Trigonal Mn2PdCdSb2 from first principles

This crystal was derived from Mn2NiCdSb2 (R3m; itself made from CuMnSb by substitution) by replacing Ni by Pd.

VASP relaxed the cell in PBEsol, with PBE PAW potentials (Mn_pv, Pd, Cd, Sb), a 500 eV cutoff, Gaussian smearing of 0.1 eV. A copy was also relaxed with the machine-learned potential PET-OMat-S.

Computing times, on virtual CPUs of a shared server
Method | k-points | One run
PBEsol (VASP) | 11×11×11 | 2.4 min on 8 CPUs
PET-OMat-S | n/a | under 1 s on 1 CPU
One run is the wall time to compute the 6-atom cell from scratch, at fixed geometry with those k-points, plus any analysis of its bands, orbitals and charges, which differs between methods.

The cell's proportions changed by 30% as it relaxed. A machine-learned potential finds that this structure, once disturbed, distorts and gains at least 43 meV per atom. The formation energy's elemental references include antiferromagnetic fcc Mn. Bulk Mn2PdCdSb2 was computed with parallel spins. At its relaxed geometry under PBEsol, one antiparallel start ends about 40 meV per magnetic atom lower, so the moment, gap and stability given are not the ground state's. The k-mesh alone can make changes of about 3% in the density of states, so its trend here is hardly resolved.

The crystal is trigonal (R3m). Its primitive cell in fractional coordinates:
a, b, c = 4.456, 4.456, 7.899 Å; α, β, γ = 106.38°, 106.38°, 60°
Mn 0.2568 0.2568 0.7703
Mn 0.7404 0.7404 0.2211
Pd 0.6254 0.6254 0.8761
Cd 0.1241 0.1241 0.3723
Sb 0.9961 0.9961 0.9883
Sb 0.5073 0.5073 0.5219

Property | Method and value
Formation energy (eV/atom) | PBEsol gives 0.165, PET-OMat-S gives 0.071
Spin moment per atom (μB) | PBEsol gives 1.51
Volume per atom (Å³) | PBEsol gives 21.40, PET-OMat-S gives 22.68
Bulk modulus (GPa) | PET-OMat-S gives 63

It has no band gap in PBEsol.

At 0 K, PET-OMat-S finds it unstable, with imaginary vibration in a supercell of 24 atoms (down to 33i cm⁻¹). In PBEsol it is unstable against its elements.